Relaxed structures: CdHgO2

In CdHgO2, every Hg atom was replaced by Mg or Cu. Each began in the structure of CdHgO2, and the atoms and the lattice relaxed within its symmetry.

CdHgO2 (I-42d), relaxed in PBEsol (Quantum ESPRESSO):
{"group": "I-42d", "cell": {"a": 5.133, "c": 10.287}, "sites": [["Cd", "4a", 0, 0, 0], ["Hg", "4b", 0, 0, 0.5], ["O", "8d", 0.238, 0.75, 0.125]]}

CdMgO2 (I-42d), relaxed in PBEsol (Quantum ESPRESSO):
{"group": "I-42d", "cell": {"a": 4.84, "c": 9.465}, "sites": [["Cd", "4a", 0, 0, 0], ["Mg", "4b", 0, 0, 0.5], ["O", "8d", 0.2099, 0.75, 0.625]]}
